Orthorhombic Cd3HgS2Te2 from first principles

This crystal was modelled from Cd3ZnS2Te2 (Pmm2; itself made from CdTe by substitution) by replacing Zn by Hg.

How was it computed?
Structure relaxed by PBEsol in the program VASP. Also run on that structure: the hybrid HSE06 (VASP). Relaxed separately: the machine-learned potential PET-MAD-S 1.6.

Computing times, on virtual CPUs of a shared Intel Xeon server
Method | k-points | One run
PBEsol (VASP) | 6×6×2 | 2 min on 1 CPU
r2SCAN (VASP) | 6×6×2 | 3 min on 4 CPUs
LMBJ (VASP) | 6×6×2 | 11 min on 1 CPU
PBE0 (VASP) | 3×3×1 | 2.5 min on 1 CPU
HSE06 (VASP) | 3×3×1 | 2.4 min on 1 CPU
PET-MAD-S 1.6 | n/a | under 1 s on 1 CPU
One run is the wall time to compute the 8-atom cell from scratch, at fixed geometry with those k-points, plus any analysis of its bands, orbitals and charges, which differs between methods.

Spin-orbit coupling is left out of the properties listed below, though the crystal holds Hg and Te. The formation energy's elemental references include the S8 molecule.

Where are the atoms?
The crystal is orthorhombic (Pmm2). Its primitive cell in POSCAR format:
Cd3HgS2Te2
1.0
4.3938 0 0
0 4.3901 0
0 0 12.1691
S Hg Cd Te
2 1 3 2
Direct
0.5 0 0.8938
0 0.5 0.1091
0.5 0.5 0.7805
0 0 0.0008
0.5 0.5 0.2179
0 0 0.4991
0.5 0 0.359
0 0.5 0.6397

Hg has 2 S at 2.59 and 2 Te at 2.79 Å.

What does the calculation predict?
Property | Method and value
Band gap (eV) | PBEsol gives 0.11, HSE06 gives 1.06
Formation energy (eV/atom) | PBEsol gives −0.383, PET-MAD-S 1.6 gives −0.553
Volume per atom (Å³) | PBEsol gives 29.34, PET-MAD-S 1.6 gives 30.11
Bulk modulus (GPa) | PBEsol gives 50, PET-MAD-S 1.6 gives 47

The PBEsol gap is so narrow that the bands may be crossed or inverted. PBE0 typically makes a semiconductor's gap 0.5 eV too wide. The hybrid PBE0 in the program VASP disagrees on the band gap, giving 1.72 eV.

What is known of its stability?
At 0 K, PBEsol finds no imaginary vibration at the zone centre.